Crystal record: Mg6Te5S (P31m)

Mg6Te5S was modelled from MgTe (P63mc) by replacing 16.7% of the Te by S in an ordered pattern.

How was it computed?
VASP relaxed the cell in r2SCAN, with PBE PAW potentials (Mg, S, Te), a 450 eV cutoff, Gaussian smearing of 0.02 eV. A copy was also relaxed with PBEsol (VASP).

Computing times, on virtual CPUs of a shared Intel Xeon server
Method | k-points | One run
r2SCAN (VASP) | 4×4×4 | 3 min on 1 CPU
PBEsol (VASP) | 4×4×4 | 72 s on 1 CPU
TPSS (VASP) | 4×4×4 | 5 min on 1 CPU
HSE06 (VASP) | 2×2×2 | 2 min on 1 CPU
One run is the wall time to compute the 12-atom cell from scratch, at fixed geometry with those k-points, plus any analysis of its bands, orbitals and charges, which differs between methods.

Spin-orbit coupling is left out of the properties listed below, though the crystal holds Te. The formation energy's elemental references include the S8 molecule. For the thermal conductivity, force constants were fitted to randomly displaced supercells, with k-meshes of their own, for the phonons' Boltzmann equation with three-phonon, four-phonon and isotope scattering. The crystal is perfect, ordered and at its 0 K volume, and conduction and scattering by electrons are left out. With r2SCAN or PBEsol, half of about 90 measured crystals came within a fifth and nine in ten within a factor of 2, not counting the softest and most anharmonic, for which no value is given. Where no program gave Born charges under r2SCAN, PBEsol's were used, which in eleven tests changed a value by up to 4%. A random alloy can conduct several times less than an ordered one, and tens of times less if its masses differ widely. A learned potential lacks long-range dipole forces, and is typically 10 to 25% from DFT.

Where are the atoms?
The crystal is trigonal, P31m (No. 157), with a = 7.754 Å, c = 7.273 Å. Its sites are Mg 1a (0, 0, 0.964), 2b (1/3, 2/3, 0.008), 3c (0, 0.6959, 0.514); S 1a (0, 0, 0.624); Te 2b (1/3, 2/3, 0.624), 3c (0, 0.6770, 0.129).

What is known of its stability?
At 0 K, r2SCAN finds no imaginary vibration at the zone centre. Its r2SCAN energy of mixing from MgTe and MgS in the P63mc structure is +17 meV/atom.

What does the calculation predict?
Method | Band gap (eV) | Formation energy (eV/atom) | Volume per atom (Å³) | Mean lattice thermal conductivity at 300 K (W/(m K))
r2SCAN | 2.93 | −1.143 | 31.56 | 8.0
PBEsol | 2.21 | −0.910 | 31.27 | 4.9

In r2SCAN the gap is direct in this ordered cell; the valence edge is mainly Te p; the conduction edge is mainly Te s and Mg s.